Orthorhombic Ti4Mo3Cu from first principles

Ti4Mo3Cu was derived from Ti4Mo3Ir (Pmmm) by replacing Ir by Cu.

The DFT code relaxed the cell in r2SCAN, with the DFT code's soft PAW datasets, plane waves to 500 eV, Gaussian smearing of 0.1 eV. A copy was also relaxed with PBEsol.

Computing times, on virtual CPUs of a shared AMD EPYC server
Method | k-points | One run
r2SCAN | 13×9×5 | 82 s on 1 CPU
PBEsol | 13×9×5 | 41 s on 1 CPU
r2SCAN+rVV10 | 13×9×5 | 58 s on 1 CPU
HSE06 | 11×7×4 | 62 s on 6 CPUs
HISS | 11×7×4 | 70 s on 6 CPUs
One run is the wall time to compute the 8-atom cell from scratch, at fixed geometry with those k-points, plus any analysis of its bands, orbitals and charges, which differs between methods.

The resistivity is only the part that phonons cause in a perfect, ordered crystal, by the Boltzmann equation with harmonic phonons and no thermal expansion. In tests, half of 74 compounds measured 1.1 to 2 times r2SCAN's value, or 1.2 to 2.1 times PBEsol's, in part from their defects. A quarter measured more, carbides often several times as much, and a few about a third less than was computed. With a mean free path under about 3 nm a real metal's resistivity begins to saturate. That is left out, and may be why PBEsol puts titanium's and vanadium's about 25% high. Vanadium's is 60% high in r2SCAN, which makes its coupling too strong. The mean over directions is the inverse of the mean conductivity, and is near a polycrystal's value.

The crystal is orthorhombic (Pmmm). Its primitive cell in extended XYZ format, in Å:
8
Lattice="3.1702 0 0 0 4.507 0 0 0 8.6006" pbc="T T T"
Ti 0 0 0
Ti 0 0 4.3
Ti 0 2.254 2.123
Ti 0 2.254 6.478
Mo 1.585 2.254 0
Mo 1.585 0 2.21
Mo 1.585 0 6.39
Cu 1.585 2.254 4.3

Method | Formation energy (eV/atom) | Volume per atom (Å³) | Resistivity from phonons at 300 K (mean over directions), in μΩ cm | Bulk modulus (GPa)
r2SCAN | −0.079 | 15.36 | 35.5 | n/a
PBEsol | −0.097 | 14.97 | 33.7 | 173

It has no band gap in r2SCAN, and the states at the Fermi level are mainly Ti d and Mo d. It has none in HSE06 or HISS either.

At 0 K, r2SCAN finds no imaginary vibration in a supercell of 192 atoms.